Relaxed structures: HfSeH2

In HfSeH2, a fraction x of the Hf atoms was replaced by Zr. Every composition used one cell of 16 atoms with 4 of these sites, and the atoms and the lattice relaxed.

HfSeH2 (R3m), relaxed in AM05 (VASP):
{"group": "R3m", "cell": {"a": 3.435, "c": 13.574}, "sites": [["H", "3a", 0, 0, 0.3894], ["H", "3a", 0, 0, 0.6895], ["Hf", "3a", 0, 0, 0.9993], ["Se", "3a", 0, 0, 0.2013]]}

HfSeH2 (R3m), relaxed in WC (SIESTA):
{"group": "R3m", "cell": {"a": 3.442, "c": 13.63}, "sites": [["H", "3a", 0, 0, 0.3893], ["H", "3a", 0, 0, 0.6894], ["Hf", "3a", 0, 0, 0.9996], ["Se", "3a", 0, 0, 0.2011]]}

Hf3ZrSe4H8 (R3m), relaxed in PBEsol (our DFT code):
{"group": "R3m", "cell": {"a": 6.897, "c": 13.623}, "sites": [["H", "3a", 0, 0, 0.3116], ["H", "3a", 0, 0, 0.6104], ["H", "9b", 0.0027, 0.5013, 0.3105], ["H", "9b", 0.1678, 0.3356, 0.9439], ["Hf", "9b", 0, 0.5, 0.0007], ["Se", "3a", 0, 0, 0.798], ["Se", "9b", 0.1671, 0.3343, 0.1322], ["Zr", "3a", 0, 0, 0.0003]]}

Hf3ZrSe4H8 (R3m), relaxed in r2SCAN (our DFT code):
{"group": "R3m", "cell": {"a": 6.967, "c": 13.774}, "sites": [["H", "3a", 0, 0, 0.3131], ["H", "3a", 0, 0, 0.6113], ["H", "9b", 0.003, 0.5015, 0.3121], ["H", "9b", 0.168, 0.336, 0.9448], ["Hf", "9b", 0, 0.5, 0.9998], ["Se", "3a", 0, 0, 0.7963], ["Se", "9b", 0.1672, 0.3344, 0.1305], ["Zr", "3a", 0, 0, 0.9994]]}

Hf3ZrSe4H8 (R3m), relaxed in AM05 (VASP):
{"group": "R3m", "cell": {"a": 6.888, "c": 13.613}, "sites": [["H", "3a", 0, 0, 0.3116], ["H", "3a", 0, 0, 0.6106], ["H", "9b", 0.0029, 0.5015, 0.3103], ["H", "9b", 0.168, 0.3359, 0.944], ["Hf", "9b", 0.0001, 0.5, 0.0008], ["Se", "3a", 0, 0, 0.7978], ["Se", "9b", 0.1672, 0.3345, 0.1321], ["Zr", "3a", 0, 0, 0.0004]]}

Hf3ZrSe4H8 (R3m), relaxed in WC (SIESTA):
{"group": "R3m", "cell": {"a": 6.903, "c": 13.671}, "sites": [["H", "3a", 0, 0, 0.3117], ["H", "3a", 0, 0, 0.6107], ["H", "9b", 0.0033, 0.5016, 0.3103], ["H", "9b", 0.1682, 0.3363, 0.944], ["Hf", "9b", 0.0001, 0.5, 0.0005], ["Se", "3a", 0, 0, 0.7981], ["Se", "9b", 0.1673, 0.3346, 0.1324], ["Zr", "3a", 0, 0, 0]]}

HfZrSe2H4 (Pm), relaxed in HSE06 (our DFT code):
{"group": "Pm", "cell": {"a": 5.006, "b": 3.483, "c": 6.033, "beta": 113.69}, "sites": [["H", "1a", 0.833, 0, 0.61], ["H", "1a", 0.9377, 0, 0.3146], ["H", "1b", 0.8337, 0.5, 0.1127], ["H", "1b", 0.9362, 0.5, 0.81], ["Hf", "1b", 0.0005, 0.5, 0.5001], ["Se", "1a", 0.3903, 0, 0.7961], ["Se", "1b", 0.3921, 0.5, 0.2979], ["Zr", "1a", 0.9994, 0, 0.9997]]}

HfZrSe2H4 (Pm), relaxed in PBEsol (our DFT code):
{"group": "Pm", "cell": {"a": 4.969, "b": 3.456, "c": 5.987, "beta": 113.67}, "sites": [["H", "1a", 0.832, 0, 0.6086], ["H", "1a", 0.9333, 0, 0.3138], ["H", "1b", 0.8323, 0.5, 0.1133], ["H", "1b", 0.9303, 0.5, 0.8073], ["Hf", "1b", 0.0023, 0.5, 0.5007], ["Se", "1a", 0.3946, 0, 0.7971], ["Se", "1b", 0.397, 0.5, 0.2999], ["Zr", "1a", 0.0013, 0, 0.0004]]}

HfZrSe2H4 (Pm), relaxed in r2SCAN (our DFT code):
{"group": "Pm", "cell": {"a": 5.026, "b": 3.493, "c": 6.049, "beta": 113.65}, "sites": [["H", "1a", 0.8347, 0, 0.6092], ["H", "1a", 0.9384, 0, 0.3158], ["H", "1b", 0.8351, 0.5, 0.1146], ["H", "1b", 0.9356, 0.5, 0.8087], ["Hf", "1b", 0.9995, 0.5, 0.4997], ["Se", "1a", 0.3892, 0, 0.7952], ["Se", "1b", 0.392, 0.5, 0.2983], ["Zr", "1a", 0.9984, 0, 0.9994]]}

HfZrSe2H4 (Pm), relaxed in AM05 (VASP):
{"group": "Pm", "cell": {"a": 4.968, "b": 3.453, "c": 5.982, "beta": 113.65}, "sites": [["H", "1a", 0.8325, 0, 0.6084], ["H", "1a", 0.9329, 0, 0.3139], ["H", "1b", 0.8325, 0.5, 0.1137], ["H", "1b", 0.9293, 0.5, 0.8067], ["Hf", "1b", 0.0029, 0.5, 0.5008], ["Se", "1a", 0.3941, 0, 0.7966], ["Se", "1b", 0.3971, 0.5, 0.3002], ["Zr", "1a", 0.0017, 0, 0.0006]]}

HfZrSe2H4 (Pm), relaxed in WC (SIESTA):
{"group": "Pm", "cell": {"a": 4.988, "b": 3.461, "c": 5.996, "beta": 113.61}, "sites": [["H", "1a", 0.8328, 0, 0.6082], ["H", "1a", 0.9332, 0, 0.3143], ["H", "1b", 0.8325, 0.5, 0.1142], ["H", "1b", 0.9294, 0.5, 0.8064], ["Hf", "1b", 0.0018, 0.5, 0.5004], ["Se", "1a", 0.3949, 0, 0.7968], ["Se", "1b", 0.3979, 0.5, 0.3005], ["Zr", "1a", 0.0005, 0, 0.0001]]}

HfZr3Se4H8 (R3m), relaxed in PBEsol (our DFT code):
{"group": "R3m", "cell": {"a": 6.929, "c": 13.686}, "sites": [["H", "3a", 0, 0, 0.1108], ["H", "3a", 0, 0, 0.8099], ["H", "9b", 0.0023, 0.5012, 0.1108], ["H", "9b", 0.1681, 0.3361, 0.1442], ["Hf", "3a", 0, 0, 0.5008], ["Se", "3a", 0, 0, 0.2991], ["Se", "9b", 0.001, 0.5005, 0.2983], ["Zr", "9b", 0.1667, 0.3334, 0.8338]]}

HfZr3Se4H8 (R3m), relaxed in r2SCAN (our DFT code):
{"group": "R3m", "cell": {"a": 7.004, "c": 13.849}, "sites": [["H", "3a", 0, 0, 0.1118], ["H", "3a", 0, 0, 0.8117], ["H", "9b", 0.0027, 0.5013, 0.1117], ["H", "9b", 0.1682, 0.3365, 0.1459], ["Hf", "3a", 0, 0, 0.4999], ["Se", "3a", 0, 0, 0.2974], ["Se", "9b", 0.0011, 0.5006, 0.2965], ["Zr", "9b", 0.1667, 0.3334, 0.8329]]}

HfZr3Se4H8 (R3m), relaxed in AM05 (VASP):
{"group": "R3m", "cell": {"a": 6.926, "c": 13.689}, "sites": [["H", "3a", 0, 0, 0.1109], ["H", "3a", 0, 0, 0.8095], ["H", "9b", 0.0027, 0.5013, 0.1109], ["H", "9b", 0.1682, 0.3363, 0.144], ["Hf", "3a", 0, 0, 0.5011], ["Se", "3a", 0, 0, 0.2992], ["Se", "9b", 0.0013, 0.5007, 0.2982], ["Zr", "9b", 0.1667, 0.3334, 0.834]]}

HfZr3Se4H8 (R3m), relaxed in WC (SIESTA):
{"group": "R3m", "cell": {"a": 6.943, "c": 13.754}, "sites": [["H", "3a", 0, 0, 0.1108], ["H", "3a", 0, 0, 0.8095], ["H", "9b", 0.0032, 0.5016, 0.1109], ["H", "9b", 0.1683, 0.3367, 0.1442], ["Hf", "3a", 0, 0, 0.5007], ["Se", "3a", 0, 0, 0.2995], ["Se", "9b", 0.0013, 0.5006, 0.2985], ["Zr", "9b", 0.1667, 0.3334, 0.8335]]}

ZrSeH2 (R3m), relaxed in PBEsol (our DFT code):
{"group": "R3m", "cell": {"a": 3.473, "c": 13.717}, "sites": [["H", "3a", 0, 0, 0.3891], ["H", "3a", 0, 0, 0.6893], ["Se", "3a", 0, 0, 0.2016], ["Zr", "3a", 0, 0, 0.9994]]}

ZrSeH2 (R3m), relaxed in r2SCAN (our DFT code):
{"group": "R3m", "cell": {"a": 3.512, "c": 13.886}, "sites": [["H", "3a", 0, 0, 0.3123], ["H", "3a", 0, 0, 0.6118], ["Se", "3a", 0, 0, 0.7967], ["Zr", "3a", 0, 0, 0.9997]]}

ZrSeH2 (R3m), relaxed in AM05 (VASP):
{"group": "R3m", "cell": {"a": 3.473, "c": 13.725}, "sites": [["H", "3a", 0, 0, 0.3891], ["H", "3a", 0, 0, 0.6895], ["Se", "3a", 0, 0, 0.2017], ["Zr", "3a", 0, 0, 0.9992]]}

ZrSeH2 (R3m), relaxed in WC (SIESTA):
{"group": "R3m", "cell": {"a": 3.481, "c": 13.799}, "sites": [["H", "3a", 0, 0, 0.3891], ["H", "3a", 0, 0, 0.6895], ["Se", "3a", 0, 0, 0.2013], ["Zr", "3a", 0, 0, 0.9996]]}
